Relaxed structures: Pd

In pure Pd, a fraction x of the Pd atoms was replaced by Cu. Every composition used one cell of 4 atoms, and the atoms and the lattice relaxed.

CuPd (P4/mmm), relaxed in PBE (Quantum ESPRESSO):
{"group": "P4/mmm", "cell": {"a": 3.011, "c": 3.017}, "sites": [["Cu", "1a", 0, 0, 0], ["Pd", "1d", 0.5, 0.5, 0.5]]}
